Relaxed structures: ScNiSb

In ScNiSb, every Sb atom was replaced by P or Bi. Each began in the structure of ScNiSb, and the atoms and the lattice relaxed within its symmetry.

ScNiP (F-43m), relaxed in WC (GPAW):
{"group": "F-43m", "cell": {"a": 5.622}, "sites": [["Ni", "4d", 0.25, 0.25, 0.75], ["P", "4a", 0, 0, 0], ["Sc", "4b", 0, 0, 0.5]]}

ScNiBi (F-43m), held on the lattice of ScNiSb, spin-polarized, relaxed in WC (GPAW):
{"group": "F-43m", "cell": {"a": 6.034}, "sites": [["Bi", "4a", 0, 0, 0], ["Ni", "4d", 0.25, 0.25, 0.75], ["Sc", "4b", 0, 0, 0.5]]}
